Relaxed structures: MoO3

In MoO3, one Mo atom in 8 was replaced by Ga, Ge or Pd. All runs used one cell of 32 atoms, in which the atoms and the lattice relaxed.

Ga substituting for Mo in MoO3 (P21/m), 1 in 8, spin-polarized, relaxed in r2SCAN+rVV10:
32
Lattice="0 -7.3412 0 2.3341 -3.6706 6.9459 -7.9225 3.6706 -0.0445" pbc="T T T"
O -0.021 -6.49 0.85
O -3.985 -2.746 0.949
O -0.021 -2.686 0.85
O -3.985 0.91 0.949
Ga -0.222 -4.588 1.143
O -5.832 -4.588 1.212
O -2.047 -4.588 1.335
O -5.835 -0.918 1.264
O -1.886 -0.918 1.251
Mo 0.306 -0.918 1.44
Mo -3.819 -4.588 1.533
Mo -3.603 -0.918 1.486
O -6.653 -0.918 2.31
O 0.112 -8.259 3.097
O -3.907 -4.588 3.19
O -3.786 -0.918 3.15
O -5.761 -2.863 3.836
O -5.761 1.027 3.836
O -1.71 -6.261 3.866
O -1.71 -2.915 3.866
Mo -5.943 -6.438 5.494
Mo -1.961 -6.409 5.517
Mo -1.961 -2.768 5.517
Mo -5.943 -2.739 5.494
O -3.688 -6.402 5.663
O -3.688 -2.774 5.663
O 0.254 -6.386 5.751
O 0.254 -2.791 5.751
O -5.56 -0.918 5.896
O -1.649 -8.259 5.982
O -5.655 -4.588 6.089
O -1.668 -4.588 6.146

Ga substituting for Mo in MoO3 (P21/m), 1 in 8, spin-polarized, relaxed in rVV10:
32
Lattice="0 -7.4176 0 2.3505 -3.7088 7.0916 -8.018 3.7088 -0.0321" pbc="T T T"
O -0.021 -6.57 0.858
O -0.021 -2.702 0.858
O -4.032 -2.774 0.991
O -4.032 0.92 0.991
Ga -0.243 -4.636 1.174
O -5.905 -4.636 1.265
O -5.887 -0.927 1.293
O -1.908 -0.927 1.286
O -2.085 -4.636 1.395
Mo -3.647 -0.927 1.537
Mo 0.301 -0.927 1.481
Mo -3.885 -4.636 1.593
O -6.725 -0.927 2.357
O 0.108 -8.345 3.16
O -3.82 -0.927 3.223
O -3.972 -4.636 3.273
O -5.848 -2.902 3.93
O -5.848 1.048 3.93
O -1.743 -6.33 3.96
O -1.743 -2.942 3.96
Mo -6.02 -6.503 5.611
Mo -1.99 -6.474 5.634
Mo -6.02 -2.769 5.611
Mo -1.99 -2.798 5.634
O -3.741 -6.465 5.784
O -3.741 -2.807 5.784
O 0.251 -6.454 5.868
O 0.251 -2.818 5.868
O -5.636 -0.927 5.995
O -1.682 -8.345 6.104
O -5.737 -4.636 6.234
O -1.691 -4.636 6.277

Ge substituting for Mo in MoO3 (P21/m), 1 in 8, spin-polarized, relaxed in r2SCAN+rVV10:
32
Lattice="0 -7.3651 0 2.2371 -3.6825 6.8899 -7.716 3.6825 -0.0097" pbc="T T T"
O -0.006 -6.469 0.879
O -3.85 -2.79 0.919
O -0.006 -2.738 0.879
O -3.85 0.949 0.919
Ge 0.107 -4.603 1.144
O -5.681 -4.603 1.246
O -1.789 -4.603 1.248
O -5.771 -0.921 1.22
O -1.924 -0.921 1.246
Mo -3.561 -4.603 1.469
Mo -3.654 -0.921 1.479
Mo 0.288 -0.921 1.45
O 0.468 -4.603 2.956
O 0.102 -8.286 3.108
O -3.688 -4.603 3.127
O -3.795 -0.921 3.146
O -1.705 -6.362 3.788
O -5.626 -2.875 3.802
O -1.705 -2.844 3.788
O -5.626 1.034 3.802
Mo -1.903 -6.44 5.447
Mo -1.903 -2.766 5.447
Mo -5.769 -6.461 5.461
Mo -5.769 -2.746 5.461
O -3.637 -6.448 5.644
O -3.637 -2.759 5.644
O 0.22 -6.428 5.703
O 0.22 -2.778 5.703
O -1.609 -8.286 5.933
O -5.469 -0.921 5.908
O -1.658 -4.603 6.026
O -5.475 -4.603 6.095

Ge substituting for Mo in MoO3 (P21/m), 1 in 8, spin-polarized, relaxed in rVV10:
32
Lattice="0 -7.4405 0 2.2791 -3.7202 7.0678 -7.8019 3.7202 -0.029" pbc="T T T"
O -0.002 -6.551 0.871
O -0.002 -2.75 0.871
O -3.924 -2.805 0.962
O -3.924 0.945 0.962
Ge 0.085 -4.65 1.21
O -5.744 -4.65 1.265
O -1.85 -4.65 1.265
O -5.834 -0.93 1.305
O -1.936 -0.93 1.256
Mo -3.642 -4.65 1.513
Mo -3.686 -0.93 1.53
Mo 0.278 -0.93 1.483
O 0.486 -4.65 3.001
O 0.092 -8.371 3.161
O -3.731 -4.65 3.195
O -3.78 -0.93 3.22
O -1.711 -6.41 3.881
O -5.66 -2.934 3.902
O -1.711 -2.89 3.881
O -5.66 1.074 3.902
Mo -5.809 -6.52 5.581
Mo -1.895 -6.499 5.562
Mo -5.809 -2.781 5.581
Mo -1.895 -2.801 5.562
O -3.651 -6.504 5.77
O 0.241 -6.501 5.842
O -3.651 -2.796 5.77
O 0.241 -2.799 5.842
O -5.507 -0.93 5.999
O -1.618 -8.371 6.063
O -1.64 -4.65 6.162
O -5.521 -4.65 6.25

Pd substituting for Mo in MoO3 (P21/m), 1 in 8, spin-polarized, relaxed in r2SCAN+rVV10:
32
Lattice="0 -7.4137 0 2.2181 -3.7069 6.7826 -7.8088 3.7069 0.0262" pbc="T T T"
O 0.026 -6.582 0.878
O -3.864 -2.791 0.905
O 0.026 -2.686 0.878
O -3.864 0.937 0.905
O -1.879 -4.634 1.191
Pd 0.099 -4.634 1.224
O -5.824 -0.927 1.221
O -5.701 -4.634 1.292
O -1.876 -0.927 1.303
Mo -3.603 -0.927 1.414
Mo -3.622 -4.634 1.467
Mo 0.358 -0.927 1.498
O -3.721 -4.634 3.132
O 0.057 -4.634 3.084
O -3.892 -0.927 3.065
O 0.182 -8.34 3.16
O -1.8 -6.499 3.712
O -5.72 -2.81 3.728
O -1.8 -2.768 3.712
O -5.72 0.956 3.728
Mo -5.887 -6.51 5.389
Mo -1.981 -6.495 5.373
Mo -5.887 -2.757 5.389
Mo -1.981 -2.772 5.373
O -3.71 -6.485 5.585
O 0.194 -6.463 5.582
O -3.71 -2.782 5.585
O 0.194 -2.804 5.582
O -1.682 -8.34 5.873
O -5.586 -4.634 5.935
O -1.71 -4.634 5.922
O -5.569 -0.927 5.855
